Relaxed structures: Cr3GaN

Biaxial strain was applied to Cr3GaN in the (001) plane. Positive strain is tensile. Indices refer to the conventional cell of the ordered crystal (Pm-3m). The atoms and the rest of the lattice relaxed, so that the only stress is the imposed one.

Cr3GaN (Pm-3m), -1% biaxial strain in the (001) plane, relaxed in PBEsol (VASP):
{"group": "P4/mmm", "cell": {"a": 3.74, "c": 3.798}, "sites": [["Cr", "1c", 0.5, 0.5, 0], ["Cr", "2e", 0, 0.5, 0.5], ["Ga", "1a", 0, 0, 0], ["N", "1d", 0.5, 0.5, 0.5]]}

Cr3GaN (Pm-3m), +1% biaxial strain in the (001) plane, relaxed in PBEsol (VASP):
{"group": "P4/mmm", "cell": {"a": 3.815, "c": 3.758}, "sites": [["Cr", "1c", 0.5, 0.5, 0], ["Cr", "2e", 0, 0.5, 0.5], ["Ga", "1a", 0, 0, 0], ["N", "1d", 0.5, 0.5, 0.5]]}

Cr3GaN (Pm-3m), +2% biaxial strain in the (001) plane, relaxed in PBEsol (VASP):
{"group": "P4/mmm", "cell": {"a": 3.853, "c": 3.739}, "sites": [["Cr", "1c", 0.5, 0.5, 0], ["Cr", "2e", 0, 0.5, 0.5], ["Ga", "1a", 0, 0, 0], ["N", "1d", 0.5, 0.5, 0.5]]}

Cr3GaN (Pm-3m), +2% biaxial strain in the (001) plane, other dimensions held, relaxed in PBEsol (VASP):
{"group": "P4/mmm", "cell": {"a": 3.853, "c": 3.777}, "sites": [["Cr", "1c", 0.5, 0.5, 0], ["Cr", "2e", 0, 0.5, 0.5], ["Ga", "1a", 0, 0, 0], ["N", "1d", 0.5, 0.5, 0.5]]}
